Relaxed structures: Mg2Ge

One point defect at a time was put into Mg2Ge: Ge vacancy (site 2 of 2); H interstitial. The perfect cell has 27 atoms. Its lattice was held, and the atoms relaxed.

A neutral Ge vacancy (site 2 of 2) in Mg2Ge (P31m), 27-atom cell, relaxed in r2SCAN:
{"group": "R3", "cell": {"a": 12.255, "c": 12.376}, "sites": [["Ge", "3a", 0, 0, 0.4871], ["Ge", "3a", 0, 0, 0.8344], ["Ge", "9b", 0.001, 0.6776, 0.1714], ["Ge", "9b", 0.002, 0.3307, 0.9993], ["Mg", "9b", 0.0675, 0.2141, 0.1716], ["Mg", "9b", 0.0829, 0.2476, 0.4982], ["Mg", "9b", 0.0846, 0.5031, 0.496], ["Mg", "9b", 0.1803, 0.7353, 0.0146], ["Mg", "9b", 0.188, 0.7286, 0.6566], ["Mg", "9b", 0.198, 0.7302, 0.3296]]}

A neutral Ge vacancy (site 2 of 2) in Mg2Ge (P31m), 27-atom cell, relaxed in PBEsol:
{"group": "R3", "cell": {"a": 12.304, "c": 12.258}, "sites": [["Ge", "3a", 0, 0, 0.1671], ["Ge", "3a", 0, 0, 0.8209], ["Ge", "9b", 0.0007, 0.6768, 0.5042], ["Ge", "9b", 0.0025, 0.3303, 0.3328], ["Mg", "9b", 0.0678, 0.2145, 0.5052], ["Mg", "9b", 0.0832, 0.2479, 0.8318], ["Mg", "9b", 0.085, 0.5034, 0.829], ["Mg", "9b", 0.182, 0.7355, 0.3477], ["Mg", "9b", 0.1895, 0.7284, 0.9905], ["Mg", "9b", 0.1982, 0.7312, 0.6627]]}

A neutral H interstitial in Mg2Ge (P31m), 27-atom cell, relaxed in r2SCAN:
28
Lattice="-7.0753 0 -4.1252 3.5377 6.1274 -4.1252 3.5377 -6.1274 -4.1252" pbc="T T T"
Ge 0.027 -0.007 -12.342
Mg 1.846 -0.005 -10.292
Mg -0.907 1.575 -10.295
Mg -0.911 -1.629 -10.135
Mg -2.849 0.046 -8.255
Ge 0.082 0.116 -8.26
Mg 1.461 2.54 -8.272
Mg -2.261 -3.656 -8.234
Mg 1.37 -2.522 -8.241
H -1.013 -2.368 -8.249
Mg 4.257 -0.008 -8.234
Mg -2.068 3.676 -8.236
Mg -0.917 -1.624 -6.361
Ge -3.458 2.015 -6.314
Mg 2.665 -4.557 -6.197
Ge -3.571 -2.012 -6.163
Ge 3.516 -2.009 -6.238
Mg -5.255 0.037 -6.196
Mg 1.816 0.026 -6.201
Mg -0.856 1.581 -6.198
Ge 3.542 2.078 -6.174
Ge 0.051 4.099 -6.174
Mg 2.664 4.584 -6.189
Ge 0.07 -4.13 -6.068
Mg 1.446 -2.455 -4.149
Mg -2.836 0.034 -4.146
Ge 0.007 -0.002 -4.148
Mg 1.452 2.521 -4.115

A neutral H interstitial in Mg2Ge (P31m), 27-atom cell, relaxed in PBEsol:
28
Lattice="-7.104 0 -4.086 3.552 6.1522 -4.086 3.552 -6.1522 -4.086" pbc="T T T"
Ge 0.025 -0.007 -12.224
Mg 1.854 -0.004 -10.191
Mg -0.913 1.586 -10.196
Mg -0.911 -1.627 -10.08
Mg -2.25 -3.678 -8.154
Mg 1.371 -2.532 -8.166
H -0.963 -2.384 -8.172
Mg -2.854 0.007 -8.18
Mg 4.27 -0.009 -8.151
Ge 0.069 0.094 -8.181
Mg 1.452 2.542 -8.185
Mg -2.073 3.696 -8.163
Mg -0.916 -1.617 -6.258
Ge -3.48 2.024 -6.272
Ge 3.53 -2.017 -6.175
Mg 2.671 -4.572 -6.133
Ge -3.583 -2.019 -6.103
Mg -5.278 0.038 -6.141
Mg 1.826 0.028 -6.142
Mg -0.868 1.593 -6.143
Ge 3.555 2.09 -6.116
Ge 0.047 4.118 -6.116
Mg 2.67 4.605 -6.132
Ge 0.062 -4.142 -6.002
Mg 1.461 -2.458 -4.101
Ge 0.003 0.002 -4.109
Mg -2.856 0.053 -4.104
Mg 1.446 2.525 -4.084
